Rb4TiPtBr12 (P-3m1)

Rb4TiPtBr12 was modelled from Rb4TiPtF12 (P-3m1; itself made from Cs2PtF6 by substitution) by replacing F by Br.

Method
GPAW relaxed the cell in PBEsol, with GPAW's PBE PAW data sets, plane waves to 600 eV, Gaussian smearing of 0.02 eV. That geometry also served for the hybrid HSE06 (VASP). A copy was also relaxed with the machine-learned potential PET-MAD-S 1.6+D3(BJ).

Computing times, on virtual CPUs of a shared server
Method | k-points | One run
PBEsol (GPAW) | 3×3×2 | 2.8 min on 4 CPUs
r2SCAN (Quantum ESPRESSO) | 3×3×2 | not given
HSE06 (VASP) | 2×2×1 | not given
PET-MAD-S 1.6+D3(BJ) | n/a | under 1 s on 1 CPU
One run is the wall time to compute the 18-atom cell from scratch, at fixed geometry with those k-points, plus any analysis of its bands, orbitals and charges, which differs between methods.

Spin-orbit coupling is left out of the properties listed below, though the crystal holds Pt. The formation energy's elemental references include the Br2 molecule.

Properties
Band gap (eV): PBEsol gives 1.25, HSE06 gives 2.35
Formation energy (eV/atom): PBEsol gives −1.383, PET-MAD-S 1.6+D3(BJ) gives −1.617
Volume per atom (Å³): PBEsol gives 32.08, PET-MAD-S 1.6+D3(BJ) gives 31.29
Bulk modulus (GPa): PET-MAD-S 1.6+D3(BJ) gives 15

In PBEsol the gap is nearly direct; the valence edge is mainly Br p; the conduction edge is mainly Pt d and Br p.

Stability
At 0 K, PET-MAD-S 1.6+D3(BJ) finds no imaginary vibration in a supercell of 72 atoms.

Structure
data_Rb4TiPtBr12
_symmetry_space_group_name_H-M 'P-3m1'
_symmetry_Int_Tables_number 164
_cell_length_a 7.261
_cell_length_b 7.261
_cell_length_c 12.646
_cell_angle_alpha 90
_cell_angle_beta 90
_cell_angle_gamma 120
loop_
_atom_site_label
_atom_site_fract_x
_atom_site_fract_y
_atom_site_fract_z
Br1 0.3245 0.1622 0.3852
Br2 0.162 0.324 0.1115
Ti1 0 0 0.5
Rb1 0.3333 0.6667 0.3943
Rb2 0.6667 0.3333 0.1129
Pt1 0 0 0